Relaxed structures: TaVCN

In TaVCN at 4 GPa, every V atom was replaced by Cr, Zr or Ru. Each began in the structure of TaVCN, and the atoms and the lattice relaxed at 4 GPa within its symmetry.

TaCrCN (Pmm2), at 4 GPa, relaxed in PBE (VASP) (doubtful):
{"group": "Pmm2", "cell": {"a": 2.762, "b": 2.858, "c": 4.885}, "sites": [["C", "1a", 0, 0, 0.1527], ["Cr", "1d", 0.5, 0.5, 0.0024], ["N", "1b", 0, 0.5, 0.6774], ["Ta", "1c", 0.5, 0, 0.5008]]}

TaZrCN (Pmm2), at 4 GPa, relaxed in PBE (VASP):
{"group": "Pmm2", "cell": {"a": 2.884, "b": 3.075, "c": 5.386}, "sites": [["C", "1a", 0, 0, 0.1874], ["N", "1b", 0, 0.5, 0.6506], ["Ta", "1c", 0.5, 0, 0.4919], ["Zr", "1d", 0.5, 0.5, 0.0034]]}

TaRuCN (Pmm2), at 4 GPa, relaxed in PBE (VASP):
{"group": "Pmm2", "cell": {"a": 2.84, "b": 2.854, "c": 5.208}, "sites": [["C", "1a", 0, 0, 0.1706], ["N", "1b", 0, 0.5, 0.638], ["Ru", "1d", 0.5, 0.5, 0.0244], ["Ta", "1c", 0.5, 0, 0.5004]]}
